Relaxed structures: CdS

Films of CdS were cut with (001), (100) or (101) faces. Each has the bulk's composition, and bare surfaces. The in-plane lattice was held at the bulk's, and all atoms relaxed.

The (001) surface of CdS (P42/mnm), 10.4 Å film, relaxed in HSE06:
20
Lattice="7.154 0 0 0 7.154 0 0 0 21.2909" pbc="T T F"
S 2.234 2.234 6.331
S 4.92 4.92 6.331
Cd 4.668 2.486 6.862
Cd 2.486 4.668 6.862
Cd 1.339 1.339 8.465
Cd 5.815 5.815 8.465
S 5.892 1.262 8.583
S 1.262 5.892 8.583
S 2.27 2.27 10.645
Cd 4.858 2.296 10.645
Cd 2.296 4.858 10.645
S 4.884 4.884 10.645
S 5.892 1.262 12.708
S 1.262 5.892 12.708
Cd 1.339 1.339 12.826
Cd 5.815 5.815 12.826
Cd 4.668 2.486 14.429
Cd 2.486 4.668 14.429
S 2.234 2.234 14.96
S 4.92 4.92 14.96

The (001) surface of CdS (P42/mnm), 10.4 Å film, relaxed in PBEsol:
20
Lattice="7.0813 0 0 0 7.0813 0 0 0 21.2909" pbc="T T F"
S 2.205 2.205 6.35
S 4.876 4.876 6.35
Cd 4.612 2.469 6.936
Cd 2.469 4.612 6.936
Cd 1.338 1.338 8.482
Cd 5.744 5.744 8.482
S 5.845 1.236 8.612
S 1.236 5.845 8.612
S 2.25 2.25 10.645
Cd 4.812 2.269 10.645
Cd 2.269 4.812 10.645
S 4.832 4.832 10.645
S 5.845 1.236 12.679
S 1.236 5.845 12.679
Cd 1.338 1.338 12.809
Cd 5.744 5.744 12.809
Cd 4.612 2.469 14.355
Cd 2.469 4.612 14.355
S 2.205 2.205 14.941
S 4.876 4.876 14.941

The (001) surface of CdS (P42/mnm), 10.4 Å film, relaxed in r2SCAN:
20
Lattice="7.1291 0 0 0 7.1291 0 0 0 21.2909" pbc="T T F"
S 2.215 2.215 6.308
S 4.914 4.914 6.308
Cd 4.648 2.481 6.862
Cd 2.481 4.648 6.862
Cd 1.339 1.339 8.457
Cd 5.79 5.79 8.457
S 5.869 1.26 8.584
S 1.26 5.869 8.584
S 2.254 2.254 10.645
Cd 4.839 2.29 10.645
Cd 2.29 4.839 10.645
S 4.875 4.875 10.645
S 5.869 1.26 12.706
S 1.26 5.869 12.706
Cd 1.339 1.339 12.834
Cd 5.79 5.79 12.834
Cd 4.648 2.481 14.428
Cd 2.481 4.648 14.428
S 2.215 2.215 14.983
S 4.914 4.914 14.983

The (100) surface of CdS (P42/mnm), 10.6 Å film, relaxed in HSE06:
12
Lattice="7.154 0 0 0 4.1869 0 0 0 21.0922" pbc="T T F"
S 2.232 2.093 6.379
Cd 4.561 2.093 7.046
Cd 1.35 0 7.416
S 5.856 0 7.478
S 1.423 0 10.05
Cd 6.011 0 10.075
Cd 2.434 2.093 11.017
S 5 2.093 11.042
S 2.279 2.093 13.614
Cd 4.927 2.093 13.676
Cd 0.984 0 14.046
S 5.809 0 14.713

The (100) surface of CdS (P42/mnm), 10.6 Å film, relaxed in PBEsol:
12
Lattice="7.0813 0 0 0 4.1454 0 0 0 21.0922" pbc="T T F"
S 2.2 2.073 6.397
Cd 4.494 2.073 7.132
Cd 1.348 0 7.459
S 5.803 0 7.51
S 1.416 0 10.053
Cd 5.954 0 10.076
Cd 2.414 2.073 11.016
S 4.956 2.073 11.039
S 2.262 2.073 13.583
Cd 4.889 2.073 13.633
Cd 0.953 0 13.96
S 5.741 0 14.695

The (100) surface of CdS (P42/mnm), 10.6 Å film, relaxed in r2SCAN:
12
Lattice="7.1291 0 0 0 4.1969 0 0 0 21.0922" pbc="T T F"
S 2.208 2.098 6.389
Cd 4.524 2.098 7.104
Cd 1.345 0 7.432
S 5.829 0 7.483
S 1.444 0 10.059
Cd 6.008 0 10.073
Cd 2.443 2.098 11.019
S 5.008 2.098 11.033
S 2.264 2.098 13.609
Cd 4.91 2.098 13.66
Cd 0.96 0 13.989
S 5.773 0 14.703

The (101) surface of CdS (P42/mnm), 10.7 Å film, relaxed in HSE06:
24
Lattice="7.154 0 0 0 8.2892 0 0 0 21.4626" pbc="T T F"
S 4.842 0.937 6.216
S 5.889 5.082 6.216
Cd 2.581 0.828 7.09
Cd 0.996 4.973 7.09
Cd 5.085 3.113 7.504
Cd 5.646 7.257 7.504
S 2.446 3.235 7.981
S 1.131 7.38 7.981
S 5.977 2.889 9.908
S 4.754 7.033 9.908
Cd 1.391 2.999 10.294
Cd 2.186 7.144 10.294
Cd 4.968 0.973 11.169
Cd 5.763 5.117 11.169
S 2.4 1.083 11.554
S 1.177 5.228 11.554
S 6.023 0.737 13.482
S 4.708 4.882 13.482
Cd 1.508 0.859 13.958
Cd 2.069 5.004 13.958
Cd 6.158 3.144 14.373
Cd 4.573 7.288 14.373
S 1.265 3.035 15.246
S 2.312 7.179 15.246

The (101) surface of CdS (P42/mnm), 10.7 Å film, relaxed in PBEsol:
24
Lattice="7.0813 0 0 0 8.2055 0 0 0 21.4626" pbc="T T F"
S 4.783 0.926 6.222
S 5.839 5.029 6.222
Cd 2.576 0.782 7.191
Cd 0.964 4.884 7.191
Cd 5.052 3.076 7.515
Cd 5.57 7.179 7.515
S 2.462 3.193 8.042
S 1.078 7.296 8.042
S 5.946 2.853 9.888
S 4.676 6.955 9.888
Cd 1.403 2.979 10.327
Cd 2.138 7.081 10.327
Cd 4.943 0.953 11.135
Cd 5.679 5.056 11.135
S 2.406 1.079 11.574
S 1.135 5.182 11.574
S 6.003 0.739 13.42
S 4.619 4.841 13.42
Cd 1.511 0.856 13.947
Cd 2.03 4.958 13.947
Cd 6.117 3.15 14.272
Cd 4.505 7.253 14.272
S 1.242 3.006 15.241
S 2.298 7.108 15.241

The (101) surface of CdS (P42/mnm), 10.7 Å film, relaxed in r2SCAN:
24
Lattice="7.1291 0 0 0 8.2727 0 0 0 21.4626" pbc="T T F"
S 4.814 0.941 6.183
S 5.879 5.077 6.183
Cd 2.585 0.83 7.144
Cd 0.979 4.966 7.144
Cd 5.088 3.108 7.478
Cd 5.606 7.245 7.478
S 2.47 3.254 8.018
S 1.094 7.39 8.018
S 5.983 2.866 9.876
S 4.71 7.002 9.876
Cd 1.412 3.012 10.326
Cd 2.152 7.148 10.326
Cd 4.977 0.952 11.137
Cd 5.717 5.088 11.137
S 2.419 1.098 11.587
S 1.146 5.234 11.587
S 6.035 0.71 13.445
S 4.659 4.846 13.445
Cd 1.523 0.856 13.984
Cd 2.041 4.992 13.984
Cd 6.15 3.134 14.319
Cd 4.544 7.271 14.319
S 1.25 3.023 15.28
S 2.315 7.16 15.28
